Relaxed structures: InGa2P3

In InGa2P3, one Ga atom in 16 (site 2 of 2) was replaced by B or Ge. All runs used one cell of 48 atoms, in which the atoms and the lattice relaxed.

InGa2P3 (P-4m2), relaxed in r2SCAN:
{"group": "P-4m2", "cell": {"a": 3.953, "c": 16.894}, "sites": [["Ga", "2g", 0, 0.5, 0.2367], ["Ga", "2g", 0, 0.5, 0.9211], ["In", "2g", 0, 0.5, 0.5922], ["P", "1b", 0.5, 0.5, 0], ["P", "1d", 0, 0, 0.5], ["P", "2e", 0, 0, 0.1577], ["P", "2f", 0.5, 0.5, 0.3148]]}

InGa2P3 (P-4m2), relaxed in PBEsol:
{"group": "P-4m2", "cell": {"a": 3.942, "c": 16.821}, "sites": [["Ga", "2g", 0, 0.5, 0.2369], ["Ga", "2g", 0, 0.5, 0.9211], ["In", "2g", 0, 0.5, 0.5921], ["P", "1b", 0.5, 0.5, 0], ["P", "1d", 0, 0, 0.5], ["P", "2e", 0, 0, 0.1578], ["P", "2f", 0.5, 0.5, 0.3151]]}

InGa2P3 (P-4m2), relaxed in r2SCAN+rVV10+SOC:
{"group": "P-4m2", "cell": {"a": 3.94, "c": 16.84}, "sites": [["Ga", "2g", 0, 0.5, 0.0789], ["Ga", "2g", 0, 0.5, 0.7633], ["In", "2g", 0, 0.5, 0.4078], ["P", "1a", 0, 0, 0], ["P", "1c", 0.5, 0.5, 0.5], ["P", "2e", 0, 0, 0.3148], ["P", "2f", 0.5, 0.5, 0.1577]]}

InGa2P3 (P-4m2), relaxed in HSE06:
{"group": "P-4m2", "cell": {"a": 3.957, "c": 16.921}, "sites": [["Ga", "2g", 0, 0.5, 0.2373], ["Ga", "2g", 0, 0.5, 0.9209], ["In", "2g", 0, 0.5, 0.5918], ["P", "1b", 0.5, 0.5, 0], ["P", "1d", 0, 0, 0.5], ["P", "2e", 0, 0, 0.1582], ["P", "2f", 0.5, 0.5, 0.3157]]}

B substituting for Ga (site 2 of 2) in InGa2P3 (P-4m2), 1 in 16, relaxed in r2SCAN:
48
Lattice="0 7.8495 0 -7.8501 0 0 3.925 3.9247 16.7973" pbc="T T T"
P -3.925 7.849 0.007
P 0 7.849 0.007
P -7.81 3.925 0.097
P -3.965 3.925 0.097
Ga -3.966 1.916 1.393
Ga 0.041 1.916 1.393
Ga -3.966 5.933 1.393
Ga 0.041 5.933 1.393
P -1.963 1.962 2.656
P -1.963 5.888 2.656
P -5.888 1.754 2.81
P -5.888 6.096 2.81
Ga -5.888 3.925 3.999
Ga -1.963 3.925 3.976
B -5.888 7.849 3.959
Ga -1.963 7.849 3.958
P -4.152 7.849 5.11
P 0.227 7.849 5.11
P -3.92 3.925 5.287
P -0.005 3.925 5.287
In -3.976 1.909 6.779
In 0.051 1.909 6.779
In -3.976 5.941 6.779
In 0.051 5.941 6.779
P -1.963 5.93 8.296
P -1.963 9.769 8.296
P 1.963 1.965 8.397
P 1.963 5.884 8.397
In -1.963 3.925 9.843
In -1.963 7.849 9.916
In 1.963 7.85 9.943
In 1.963 3.925 9.954
P -3.899 3.925 11.491
P -0.026 3.925 11.491
P -3.917 7.849 11.501
P -0.008 7.849 11.501
Ga -3.92 5.89 12.824
Ga -0.005 5.89 12.824
Ga -3.92 9.809 12.824
Ga -0.005 9.809 12.824
P -1.963 5.894 14.164
P 1.963 5.902 14.171
P -1.963 9.805 14.164
P 1.963 9.797 14.171
Ga -1.963 3.925 15.481
Ga 1.963 3.925 15.479
Ga -1.963 7.849 15.508
Ga 1.963 7.849 15.564

B substituting for Ga (site 2 of 2) in InGa2P3 (P-4m2), 1 in 16, relaxed in PBEsol:
48
Lattice="0 7.8263 0 -7.8273 0 0 3.9136 3.9131 16.7207" pbc="T T T"
P -3.914 7.826 0.007
P 0 7.826 0.007
P -7.785 3.913 0.103
P -3.956 3.913 0.103
Ga -3.958 1.909 1.393
Ga 0.044 1.909 1.393
Ga -3.958 5.917 1.393
Ga 0.044 5.917 1.393
P -1.957 1.956 2.646
P -1.957 5.87 2.646
P -5.87 1.74 2.81
P -5.87 6.087 2.81
B -5.87 7.826 3.944
Ga -1.957 7.826 3.946
Ga -5.87 3.913 3.982
Ga -1.957 3.913 3.961
P -4.148 7.826 5.08
P 0.235 7.826 5.08
P -3.909 3.913 5.268
P -0.005 3.913 5.268
In -3.967 1.899 6.746
In 0.054 1.899 6.746
In -3.967 5.928 6.746
In 0.054 5.928 6.746
P -1.957 5.917 8.25
P -1.957 9.736 8.25
P 1.957 1.96 8.36
P 1.957 5.866 8.36
In -1.957 3.913 9.785
In 1.957 3.913 9.91
In -1.957 7.826 9.868
In 1.957 7.826 9.895
P -3.883 3.913 11.432
P -0.031 3.913 11.432
P -3.906 7.826 11.444
P -0.008 7.826 11.444
Ga -3.909 5.873 12.762
Ga -0.005 5.873 12.762
Ga -3.909 9.78 12.762
Ga -0.005 9.78 12.762
P -1.957 5.877 14.097
P 1.957 5.887 14.106
P -1.957 9.776 14.097
P 1.957 9.766 14.106
Ga -1.957 3.913 15.409
Ga 1.957 3.913 15.406
Ga -1.957 7.826 15.438
Ga 1.957 7.826 15.5

B substituting for Ga (site 2 of 2) in InGa2P3 (P-4m2), 1 in 16, relaxed in r2SCAN+rVV10+SOC:
48
Lattice="0 7.8239 0 -7.8244 0 0 3.9122 3.912 16.7453" pbc="T T T"
P -3.912 7.824 0.007
P 0 7.824 0.007
P -7.784 3.912 0.098
P -3.953 3.912 0.098
Ga -3.953 1.91 1.389
Ga 0.041 1.91 1.389
Ga -3.953 5.914 1.389
Ga 0.041 5.914 1.389
P -1.956 1.955 2.648
P -1.956 5.869 2.648
P -5.868 1.748 2.801
P -5.868 6.076 2.801
B -5.868 7.824 3.946
Ga -5.868 3.912 3.983
Ga -1.956 3.912 3.964
Ga -1.956 7.824 3.95
P -4.138 7.824 5.093
P 0.226 7.824 5.093
P -3.908 3.912 5.27
P -0.004 3.912 5.27
In -3.963 1.902 6.758
In 0.051 1.902 6.758
In -3.963 5.922 6.758
In 0.051 5.922 6.758
P -1.956 5.912 8.269
P -1.956 9.736 8.269
P 1.956 1.959 8.372
P 1.956 5.864 8.372
In -1.956 3.912 9.81
In 1.956 3.912 9.926
In -1.956 7.824 9.886
In 1.956 7.824 9.912
P -3.884 3.912 11.455
P -0.028 3.912 11.455
P -3.905 7.824 11.466
P -0.008 7.824 11.466
Ga -3.908 5.871 12.784
Ga -0.005 5.871 12.784
Ga -3.908 9.777 12.784
Ga -0.005 9.777 12.784
P -1.956 5.875 14.12
P 1.956 5.884 14.128
P -1.956 9.773 14.12
P 1.956 9.764 14.128
Ga -1.956 3.912 15.433
Ga 1.956 3.912 15.43
Ga -1.956 7.824 15.46
Ga 1.956 7.824 15.518

B substituting for Ga (site 2 of 2) in InGa2P3 (P-4m2), 1 in 16, relaxed in HSE06:
48
Lattice="0 7.8558 0 -7.8558 0 0 3.9279 3.9279 16.8195" pbc="T T T"
P -3.929 7.856 0.008
P 0.001 7.856 0.008
P -7.814 3.928 0.101
P -3.969 3.928 0.101
Ga -3.971 1.916 1.402
Ga 0.043 1.916 1.402
Ga -3.971 5.94 1.402
Ga 0.043 5.94 1.402
P -1.964 1.963 2.667
P -1.964 5.893 2.667
P -5.892 1.748 2.828
P -5.892 6.108 2.828
Ga -5.892 3.928 4.014
Ga -1.964 3.928 3.991
B -5.892 7.856 3.977
Ga -1.964 7.856 3.973
P -4.16 7.856 5.127
P 0.232 7.856 5.127
P -3.924 3.928 5.308
P -0.004 3.928 5.308
In -3.98 1.91 6.792
In 0.052 1.91 6.792
In -3.98 5.946 6.792
In 0.052 5.946 6.792
P -1.964 5.936 8.303
P -1.964 9.775 8.303
P 1.964 1.966 8.407
P 1.964 5.89 8.407
In -1.964 3.928 9.845
In -1.964 7.856 9.921
In 1.964 7.856 9.949
In 1.964 3.928 9.959
P -3.901 3.928 11.489
P -0.027 3.928 11.489
P -3.92 7.856 11.501
P -0.008 7.856 11.501
Ga -3.923 5.895 12.83
Ga -0.004 5.895 12.83
Ga -3.923 9.817 12.83
Ga -0.004 9.817 12.83
P -1.964 5.899 14.175
P 1.964 5.908 14.184
P -1.964 9.813 14.175
P 1.964 9.804 14.184
Ga -1.964 3.928 15.497
Ga 1.964 3.928 15.496
Ga -1.964 7.856 15.527
Ga 1.964 7.856 15.585

Ge substituting for Ga (site 2 of 2) in InGa2P3 (P-4m2), 1 in 16, relaxed in r2SCAN:
48
Lattice="0 7.9237 0 -7.9506 0 0 3.9753 3.9619 16.8134" pbc="T T T"
P -7.943 3.962 0.012
P -3.983 3.962 0.012
Ga -3.969 1.973 1.323
Ga -0.006 1.973 1.323
Ga -3.969 5.951 1.323
Ga -0.006 5.951 1.323
P -5.963 1.991 2.648
P -1.988 1.98 2.644
P -5.963 5.933 2.648
P -1.988 5.944 2.644
Ga -5.963 3.962 3.988
Ga -1.988 3.962 3.969
Ge -5.963 7.924 4.01
Ga -1.988 7.924 3.962
P -3.972 3.962 5.285
P -0.003 3.962 5.285
P -3.932 7.924 5.279
P -0.043 7.924 5.279
In -3.97 1.985 6.855
In -0.006 1.985 6.855
In -3.97 5.939 6.855
In -0.006 5.939 6.855
P -1.988 1.982 8.408
P -5.963 5.947 8.395
P -1.988 5.942 8.408
P -5.963 9.901 8.395
In -1.988 3.962 9.969
In 1.988 3.962 9.952
In -1.988 7.924 9.962
In 1.988 7.924 9.959
P -3.98 3.962 11.522
P 0.005 3.962 11.522
P -3.977 7.924 11.521
P 0.002 7.924 11.521
Ga -3.979 5.944 12.84
Ga 0.003 5.944 12.84
Ga -3.979 9.904 12.84
Ga 0.003 9.904 12.84
P -1.988 5.946 14.162
P 1.988 5.947 14.17
P -1.988 9.902 14.162
P 1.988 9.901 14.17
Ga -1.988 3.962 15.484
Ga 1.988 3.962 15.487
Ga -1.988 7.924 15.495
Ga 1.988 7.924 15.505
P -3.972 3.962 16.81
P -0.003 3.962 16.81

Ge substituting for Ga (site 2 of 2) in InGa2P3 (P-4m2), 1 in 16, relaxed in PBEsol:
48
Lattice="0 7.9026 0 -7.929 0 0 3.9645 3.9513 16.7377" pbc="T T T"
P -7.92 3.951 0.014
P -3.974 3.951 0.014
Ga -3.958 1.966 1.317
Ga -0.006 1.966 1.317
Ga -3.958 5.937 1.317
Ga -0.006 5.937 1.317
P -5.947 1.985 2.636
P -1.982 1.976 2.633
P -5.947 5.917 2.636
P -1.982 5.927 2.633
Ga -1.982 7.903 3.943
Ga -5.947 3.951 3.974
Ga -1.982 3.951 3.954
Ge -5.947 7.903 3.995
P -3.961 3.951 5.265
P -0.004 3.951 5.265
P -3.923 7.903 5.26
P -0.042 7.903 5.26
In -3.96 1.98 6.827
In -0.004 1.98 6.827
In -3.96 5.922 6.827
In -0.004 5.922 6.827
P -1.982 1.977 8.369
P -5.947 5.931 8.359
P -1.982 5.926 8.369
P -5.947 9.874 8.359
In -1.982 3.951 9.922
In 1.982 3.951 9.907
In -1.982 7.903 9.915
In 1.982 7.903 9.913
P -3.969 3.951 11.467
P 0.005 3.951 11.467
P -3.966 7.903 11.465
P 0.001 7.903 11.465
Ga -3.968 5.928 12.78
Ga 0.004 5.928 12.78
Ga -3.968 9.877 12.78
Ga 0.004 9.877 12.78
P -1.982 5.931 14.096
P 1.982 5.932 14.104
P -1.982 9.875 14.096
P 1.982 9.873 14.104
Ga -1.982 3.951 15.411
Ga 1.982 3.951 15.414
Ga -1.982 7.903 15.425
Ga 1.982 7.903 15.438
P -3.962 3.951 16.732
P -0.003 3.951 16.732

Ge substituting for Ga (site 2 of 2) in InGa2P3 (P-4m2), 1 in 16, relaxed in r2SCAN+rVV10+SOC:
48
Lattice="0 7.8979 0 -7.9274 0 0 3.9637 3.949 16.7449" pbc="T T T"
P -7.918 3.949 0.015
P -3.973 3.949 0.015
Ga -3.958 1.965 1.318
Ga -0.006 1.965 1.318
Ga -3.958 5.933 1.318
Ga -0.006 5.933 1.318
P -5.946 1.982 2.638
P -1.982 1.974 2.632
P -5.946 5.916 2.638
P -1.982 5.924 2.632
Ga -1.982 7.898 3.941
Ga -5.946 3.949 3.972
Ga -1.982 3.949 3.951
Ge -5.946 7.898 3.995
P -3.96 3.949 5.261
P -0.004 3.949 5.261
P -3.921 7.898 5.254
P -0.042 7.898 5.254
In -3.959 1.978 6.825
In -0.005 1.978 6.825
In -3.959 5.92 6.825
In -0.005 5.92 6.825
P -1.982 1.975 8.371
P -5.946 5.928 8.36
P -1.982 5.923 8.371
P -5.946 9.868 8.36
In -1.982 3.949 9.928
In 1.982 3.949 9.912
In -1.982 7.898 9.922
In 1.982 7.898 9.919
P -3.969 3.949 11.476
P 0.005 3.949 11.476
P -3.965 7.898 11.474
P 0.001 7.898 11.474
Ga -3.967 5.925 12.789
Ga 0.003 5.925 12.789
Ga -3.967 9.871 12.789
Ga 0.003 9.871 12.789
P -1.982 5.927 14.105
P 1.982 5.928 14.113
P -1.982 9.869 14.105
P 1.982 9.867 14.113
Ga -1.982 3.949 15.421
Ga 1.982 3.949 15.425
Ga -1.982 7.898 15.434
Ga 1.982 7.898 15.447
P -3.961 3.949 16.741
P -0.003 3.949 16.741

Ge substituting for Ga (site 2 of 2) in InGa2P3 (P-4m2), 1 in 16, relaxed in HSE06:
48
Lattice="0 7.9376 0 -7.9461 0 0 3.9731 3.9688 16.864" pbc="T T T"
P -7.943 0 0.002
P -3.977 0 0.002
P -7.943 3.969 0.004
P -3.976 3.969 0.004
Ga -3.968 1.983 1.331
Ga -0.005 1.983 1.331
Ga -3.968 5.955 1.331
Ga -0.005 5.955 1.331
P -5.96 2.01 2.666
P -1.987 1.986 2.663
P -5.96 5.927 2.666
P -1.987 5.952 2.663
Ga -5.96 3.969 4.014
Ga -1.987 3.969 3.997
Ge -5.96 7.938 4.009
Ga -1.987 7.938 3.988
P -3.97 3.969 5.322
P -0.004 3.969 5.322
P -3.94 7.938 5.314
P -0.033 7.938 5.314
In -3.967 1.987 6.884
In -0.006 1.987 6.884
In -3.967 5.951 6.884
In -0.006 5.951 6.884
P -1.987 1.985 8.437
P -5.96 5.958 8.422
P -1.987 5.952 8.437
P -5.96 9.918 8.422
In -1.987 3.969 9.99
In 1.987 3.969 9.973
In -1.987 7.938 9.984
In 1.987 7.938 9.981
P -3.978 3.969 11.54
P 0.005 3.969 11.54
P -3.975 7.938 11.541
P 0.002 7.938 11.541
Ga -3.976 5.953 12.865
Ga 0.003 5.953 12.865
Ga -3.976 9.923 12.865
Ga 0.003 9.923 12.865
P -1.987 5.954 14.197
P 1.987 5.954 14.203
P -1.987 9.921 14.197
P 1.987 9.922 14.203
Ga -1.987 3.969 15.528
Ga 1.987 3.969 15.533
Ga -1.987 7.938 15.534
Ga 1.987 7.938 15.536
